Relaxed structures: BeSnPAs

In BeSnPAs, one Sn atom in 8 was replaced by Ga, Ge or Nb. All runs used one cell of 32 atoms, in which the atoms and the lattice relaxed.

BeSnPAs (I212121), relaxed in r2SCAN+D3(BJ)-ATM:
{"group": "I2_12_12_1", "cell": {"a": 5.49, "b": 5.494, "c": 11.02}, "sites": [["As", "4a", 0.1927, 0, 0.25], ["Be", "4c", 0, 0.25, 0.382], ["P", "4b", 0.25, 0.4521, 0.5], ["Sn", "4c", 0, 0.25, 0.8768]]}

Ga substituting for Sn in BeSnPAs (I212121), 1 in 8, relaxed in r2SCAN:
32
Lattice="5.464 5.4729 0 -5.4653 5.4742 0 -0.0007 5.4735 11.0717" pbc="T T T"
As -1.446 2.984 0.086
As 1.445 5.226 0.086
Be -0.001 4.105 1.437
Sn -2.733 6.842 1.403
Ga 2.731 6.842 1.425
Be -0.001 9.579 1.487
P 1.16 8.143 2.685
P -1.163 11.015 2.685
P 1.097 2.742 2.766
P -1.098 5.469 2.766
Be 0.024 6.859 4.044
Be -0.026 12.299 4.044
Sn 2.71 9.543 4.086
Sn -2.712 9.615 4.086
As 1.369 5.792 5.536
As -1.365 7.906 5.51
As 4.093 7.892 5.536
As 1.363 11.251 5.51
Sn -0.001 4.105 6.946
Sn -0.001 9.579 6.943
Be -2.733 6.842 6.979
Be 2.731 6.842 7.023
P -3.832 8.205 8.305
P 1.616 8.213 8.328
P -1.619 10.945 8.328
P 3.829 10.952 8.305
Be -2.709 9.554 9.63
Be 2.707 9.604 9.63
Sn -0.037 6.864 9.707
Sn 0.034 12.293 9.707
As -4.104 10.624 11.068
As -1.364 14.008 11.068

Ga substituting for Sn in BeSnPAs (I212121), 1 in 8, relaxed in PBEsol:
32
Lattice="5.4329 5.4398 0 -5.4335 5.4405 0 -0.0003 5.4402 11.0155" pbc="T T T"
As -1.443 2.987 0.092
As 1.442 5.173 0.092
Be 0 4.08 1.431
Sn -2.717 6.8 1.394
Ga 2.716 6.8 1.417
Be -0.001 9.52 1.487
P 1.14 8.089 2.667
P -1.141 10.952 2.667
P 1.073 2.725 2.752
P -1.074 5.435 2.752
Be 0.024 6.817 4.02
Be -0.025 12.223 4.02
Sn 2.694 9.484 4.064
Sn -2.695 9.556 4.064
As 1.363 5.78 5.508
As -1.357 7.835 5.481
As 4.069 7.82 5.508
As 1.356 11.206 5.481
Sn 0 4.08 6.909
Be -2.717 6.8 6.946
Sn -0.001 9.52 6.907
Be 2.716 6.8 6.993
P -3.793 8.154 8.263
P 1.623 8.162 8.287
P -1.624 10.879 8.287
P 3.792 10.886 8.263
Be -2.691 9.494 9.575
Be 2.69 9.546 9.575
Sn -0.037 6.823 9.661
Sn 0.035 12.218 9.661
As -4.079 10.532 11.012
As -1.355 13.949 11.012

Ga substituting for Sn in BeSnPAs (I212121), 1 in 8, relaxed in r2SCAN+D3(BJ)-ATM:
32
Lattice="5.4408 5.4509 0 -5.4412 5.4513 0 -0.0002 5.4511 11.0237" pbc="T T T"
As -1.44 2.974 0.087
As 1.44 5.202 0.087
Be 0 4.088 1.43
Sn -2.721 6.814 1.398
Ga 2.72 6.814 1.419
Be 0 9.539 1.481
P 1.153 8.108 2.673
P -1.153 10.971 2.673
P 1.089 2.731 2.755
P -1.089 5.445 2.755
Be 0.024 6.83 4.027
Be -0.025 12.249 4.027
Sn 2.699 9.503 4.068
Sn -2.699 9.576 4.068
As 1.364 5.772 5.513
As -1.359 7.87 5.486
As 4.076 7.856 5.513
As 1.358 11.209 5.486
Sn 0 4.088 6.915
Be -2.721 6.814 6.948
Sn 0 9.539 6.912
Be 2.72 6.814 6.993
P -3.81 8.172 8.268
P 1.614 8.18 8.292
P -1.614 10.899 8.292
P 3.809 10.907 8.268
Be -2.697 9.514 9.59
Be 2.696 9.565 9.59
Sn -0.036 6.837 9.664
Sn 0.036 12.242 9.664
As -4.086 10.578 11.02
As -1.356 13.952 11.02

Ge substituting for Sn in BeSnPAs (I212121), 1 in 8, relaxed in r2SCAN:
32
Lattice="5.49 5.4851 0 -5.4889 5.4841 0 0.0005 5.4846 11.0173" pbc="T T T"
As -1.437 2.978 0.085
As 1.438 5.249 0.085
Sn -2.744 6.855 1.399
Ge 2.745 6.856 1.402
Be 0.001 9.598 1.436
Be 0 4.113 1.465
P 1.192 8.158 2.672
P -1.19 11.038 2.672
P 1.105 2.745 2.758
P -1.104 5.482 2.758
Be 0.038 6.853 4.027
Be -0.036 12.343 4.027
Sn -2.751 9.628 4.091
Sn 2.753 9.568 4.091
As 1.378 5.809 5.529
As -1.353 7.931 5.463
As 4.113 7.903 5.529
As 1.355 11.265 5.463
Sn 0 4.113 6.909
Be -2.744 6.855 6.915
Sn 0.001 9.598 6.905
Be 2.745 6.856 7.012
P -3.843 8.218 8.248
P 3.845 10.978 8.248
P 1.619 8.248 8.304
P -1.617 10.948 8.304
Sn -0.027 6.854 9.639
Be -2.742 9.561 9.59
Be 2.744 9.635 9.59
Sn 0.028 12.342 9.639
As -4.116 10.654 11.012
As -1.371 14.026 11.012

Ge substituting for Sn in BeSnPAs (I212121), 1 in 8, relaxed in PBEsol:
32
Lattice="5.461 5.4529 0 -5.4592 5.4511 0 0.0009 5.452 10.9638" pbc="T T T"
As -1.429 2.981 0.085
As 1.431 5.197 0.085
Sn -2.729 6.815 1.39
Ge 2.731 6.815 1.394
Be 0.002 9.541 1.442
Be 0.001 4.089 1.457
P 1.082 2.729 2.744
P -1.081 5.449 2.744
P 1.172 8.11 2.659
P -1.168 10.972 2.659
Be 0.041 6.814 4.001
Be -0.037 12.268 4.001
Sn 2.74 9.511 4.073
Sn -2.737 9.571 4.073
As -1.344 7.859 5.435
As 1.347 11.223 5.435
As 1.372 5.801 5.504
As 4.091 7.829 5.504
Sn 0.001 4.089 6.874
Be -2.729 6.815 6.882
Sn 0.002 9.541 6.869
Be 2.731 6.815 6.988
P -3.804 8.168 8.206
P 3.808 10.913 8.206
P 1.627 8.201 8.266
P -1.624 10.881 8.266
Be -2.725 9.501 9.54
Be 2.728 9.581 9.54
Sn -0.026 6.813 9.592
Sn 0.029 12.269 9.592
As -4.095 10.564 10.958
As -1.361 13.969 10.958

Ge substituting for Sn in BeSnPAs (I212121), 1 in 8, relaxed in r2SCAN+D3(BJ)-ATM:
32
Lattice="5.4678 5.4632 0 -5.4667 5.4621 0 0.0005 5.4627 10.969" pbc="T T T"
As -1.431 2.968 0.085
As 1.432 5.226 0.085
Sn -2.733 6.828 1.392
Ge 2.734 6.829 1.396
Be 0.001 9.56 1.432
Be 0 4.097 1.457
P 1.098 2.734 2.746
P -1.097 5.46 2.746
P 1.185 8.125 2.66
P -1.183 10.994 2.66
Be 0.038 6.826 4.009
Be -0.037 12.294 4.009
Sn 2.742 9.53 4.073
Sn -2.74 9.59 4.073
As -1.347 7.896 5.438
As 1.349 11.223 5.438
As 1.373 5.79 5.505
As 4.096 7.867 5.505
Sn 0 4.097 6.879
Be -2.733 6.828 6.882
Sn 0.001 9.56 6.875
Be 2.734 6.829 6.982
P -3.824 8.185 8.211
P 3.826 10.934 8.211
P 1.616 8.215 8.269
P -1.614 10.904 8.269
Be -2.73 9.522 9.549
Be 2.732 9.597 9.549
Sn -0.027 6.827 9.596
Sn 0.029 12.293 9.596
As -4.1 10.607 10.963
As -1.364 13.975 10.963

Nb substituting for Sn in BeSnPAs (I212121), 1 in 8, spin-polarized, relaxed in r2SCAN:
32
Lattice="5.493 5.4886 0 -5.5106 5.5062 0 -0.0088 5.4974 11.0831" pbc="T T T"
As -1.449 2.991 0.032
As 1.435 5.255 0.032
Sn -2.762 6.876 1.404
Be -0.007 4.123 1.476
Nb 2.74 6.867 1.458
Be -0.015 9.62 1.451
P 1.126 8.2 2.739
P -1.156 11.041 2.739
P 1.109 2.746 2.769
P -1.123 5.5 2.769
Be -0.013 6.867 4.081
Sn -2.759 9.631 4.124
Sn 2.728 9.61 4.124
Be -0.018 12.374 4.081
As 1.367 5.806 5.542
As -1.384 7.935 5.538
As 4.113 7.929 5.542
As 1.354 11.306 5.538
Sn -0.007 4.123 6.947
Sn -0.015 9.62 6.95
Be -2.762 6.876 7.002
Be 2.74 6.867 7.007
P 1.622 8.247 8.314
P -3.877 8.255 8.304
P -1.653 10.994 8.314
P 3.846 10.986 8.304
Be -2.767 9.626 9.611
Be 2.736 9.615 9.611
Sn -0.015 6.867 9.685
Sn -0.016 12.374 9.685
As -4.138 10.681 11.079
As -1.403 14.066 11.079

Nb substituting for Sn in BeSnPAs (I212121), 1 in 8, spin-polarized, relaxed in PBEsol:
32
Lattice="5.453 5.4599 0 -5.4699 5.4769 0 -0.0085 5.4684 11.0179" pbc="T T T"
As -1.46 2.997 0.053
As 1.448 5.206 0.053
Sn -2.741 6.84 1.395
Be -0.015 9.57 1.447
Be -0.006 4.101 1.466
Nb 2.72 6.831 1.459
P 1.106 8.152 2.706
P -1.136 10.987 2.706
P 1.079 2.731 2.751
P -1.092 5.472 2.751
Be -0.005 6.83 4.049
Be -0.025 12.309 4.049
Sn -2.739 9.58 4.096
Sn 2.71 9.559 4.096
As 1.362 5.801 5.512
As -1.371 7.867 5.5
As 4.078 7.861 5.512
As 1.341 11.272 5.5
Sn -0.006 4.101 6.903
Sn -0.015 9.57 6.905
Be -2.741 6.84 6.961
Be 2.72 6.831 6.98
P -3.823 8.214 8.252
P 1.62 8.202 8.271
P -1.649 10.938 8.271
P 3.794 10.925 8.252
Be -2.744 9.579 9.549
Be 2.714 9.561 9.549
Sn -0.029 6.829 9.635
Sn -0.001 12.311 9.635
As -4.108 10.602 11.012
As -1.391 14.014 11.012

Nb substituting for Sn in BeSnPAs (I212121), 1 in 8, spin-polarized, relaxed in r2SCAN+D3(BJ)-ATM:
32
Lattice="5.471 5.4655 0 -5.4892 5.4836 0 -0.0091 5.4746 11.034" pbc="T T T"
As -1.442 2.984 0.032
As 1.428 5.228 0.032
Sn -2.751 6.848 1.398
Be -0.016 9.581 1.445
Be -0.007 4.106 1.468
Nb 2.729 6.839 1.453
P 1.114 8.166 2.727
P -1.146 10.995 2.727
P 1.102 2.736 2.757
P -1.116 5.476 2.757
Be -0.014 6.838 4.064
Sn -2.748 9.593 4.105
Sn 2.716 9.568 4.105
Be -0.017 12.323 4.064
As 1.361 5.786 5.517
As -1.38 7.899 5.513
As 4.096 7.891 5.517
As 1.348 11.262 5.513
Sn -0.007 4.106 6.915
Sn -0.016 9.581 6.919
Be -2.751 6.848 6.97
Be 2.729 6.839 6.976
P -3.859 8.221 8.267
P 1.619 8.213 8.277
P -1.65 10.948 8.277
P 3.828 10.94 8.267
Sn -0.015 6.839 9.642
Be -2.757 9.586 9.569
Be 2.725 9.575 9.569
Sn -0.017 12.322 9.642
As -4.122 10.634 11.03
As -1.399 14.011 11.03
